Relaxed structures: WMo2Si6

Films of WMo2Si6 were cut with (001) or (010) faces. Each has the bulk's composition, and bare surfaces. Indices refer to the conventional cell of the ordered crystal (Immm). On the tetragonal axes of the simpler crystal in which Mo and W aren't told apart, (001) is of the type {100} and (010) is of the type {001}. The in-plane lattice was held at the bulk's, and all atoms relaxed.

The (001) surface of WMo2Si6 (Immm), 9.6 Å film, relaxed in PBEsol (VASP):
18
Lattice="3.1955 0 0 0 7.8206 0 0 0 20.9993" pbc="T T F"
Mo 0 0 6.644
Si 0 2.534 6.559
Si 0 5.286 6.559
Si 1.598 1.29 8.081
W 1.598 3.91 8.118
Si 1.598 6.531 8.081
Mo 0 0 9.731
Si 0 2.603 9.693
Si 0 5.218 9.693
Si 1.598 1.308 11.306
Mo 1.598 3.91 11.268
Si 1.598 6.513 11.306
W 0 0 12.882
Si 0 2.621 12.919
Si 0 5.2 12.919
Si 1.598 1.376 14.44
Mo 1.598 3.91 14.356
Si 1.598 6.444 14.44

The (010) surface of WMo2Si6 (Immm), 7.8 Å film, relaxed in PBEsol (VASP):
18
Lattice="9.5932 0 0 0 3.1955 0 0 0 19.4942" pbc="T T F"
Si 0 0 6.612
Si 3.187 0 6.602
Si 6.406 0 6.602
Mo 1.601 1.598 7.824
W 4.797 1.598 7.824
Mo 7.992 1.598 7.824
Si 0 0 9.118
Si 3.194 0 9.116
Si 6.399 0 9.116
Si 1.602 1.598 10.378
Si 4.797 1.598 10.376
Si 7.991 1.598 10.378
W 0 0 11.67
Mo 3.196 0 11.67
Mo 6.398 0 11.67
Si 1.61 1.598 12.892
Si 4.797 1.598 12.882
Si 7.984 1.598 12.892
